Relaxed structures: In2TiF6

In In2TiF6, every Ti atom was replaced by V, Ge or Sn. Each began in the structure of In2TiF6, and the atoms and the lattice relaxed within its symmetry.

In2TiF6 (C2/m), relaxed in r2SCAN (VASP):
{"group": "C2/m", "cell": {"a": 6.53, "b": 7.413, "c": 6.997, "beta": 111.49}, "sites": [["F", "4i", 0.2027, 0.5, 0.9864], ["F", "8j", 0.0682, 0.1765, 0.2049], ["In", "4i", 0.1445, 0.5, 0.3213], ["Ti", "2a", 0, 0, 0]]}

In2TiF6 (C2/m), relaxed in OFR2 (VASP):
{"group": "C2/m", "cell": {"a": 6.523, "b": 7.399, "c": 6.782, "beta": 111.07}, "sites": [["F", "4i", 0.202, 0.5, 0.9823], ["F", "8j", 0.0634, 0.1761, 0.2108], ["In", "4i", 0.1478, 0.5, 0.3285], ["Ti", "2a", 0, 0, 0]]}

In2TiF6 (C2/m), relaxed in WC (SIESTA):
{"group": "C2/m", "cell": {"a": 6.711, "b": 7.589, "c": 6.565, "beta": 112.29}, "sites": [["F", "4i", 0.2105, 0.5, 0.983], ["F", "8j", 0.0689, 0.171, 0.2222], ["In", "4i", 0.1538, 0.5, 0.3406], ["Ti", "2a", 0, 0, 0]]}

In2SnF6 (C2/m), relaxed in r2SCAN (VASP):
{"group": "C2/m", "cell": {"a": 6.742, "b": 7.54, "c": 6.928, "beta": 109.8}, "sites": [["F", "4i", 0.1956, 0.5, 0.9809], ["F", "8j", 0.0567, 0.1832, 0.216], ["In", "4i", 0.14, 0.5, 0.3241], ["Sn", "2a", 0, 0, 0]]}

In2SnF6 (C2/m), relaxed in OFR2 (VASP):
{"group": "C2/m", "cell": {"a": 6.743, "b": 7.526, "c": 6.745, "beta": 109.5}, "sites": [["F", "4i", 0.1947, 0.5, 0.9787], ["F", "8j", 0.0537, 0.1833, 0.2227], ["In", "4i", 0.1439, 0.5, 0.33], ["Sn", "2a", 0, 0, 0]]}

In2SnF6 (C2/m), relaxed in WC (SIESTA):
{"group": "C2/m", "cell": {"a": 6.958, "b": 7.72, "c": 6.525, "beta": 110.78}, "sites": [["F", "4i", 0.2007, 0.5, 0.9785], ["F", "8j", 0.0598, 0.1788, 0.2386], ["In", "4i", 0.1528, 0.5, 0.3429], ["Sn", "2a", 0, 0, 0]]}

In2GeF6 (C2/m), held on the lattice of In2TiF6, relaxed in PBEsol (GPAW):
{"group": "C2/m", "cell": {"a": 6.636, "b": 7.481, "c": 6.628, "beta": 111.68}, "sites": [["F", "4i", 0.2145, 0.5, 0.9816], ["F", "8j", 0.0628, 0.1698, 0.2106], ["Ge", "2a", 0, 0, 0], ["In", "4i", 0.1518, 0.5, 0.3296]]}
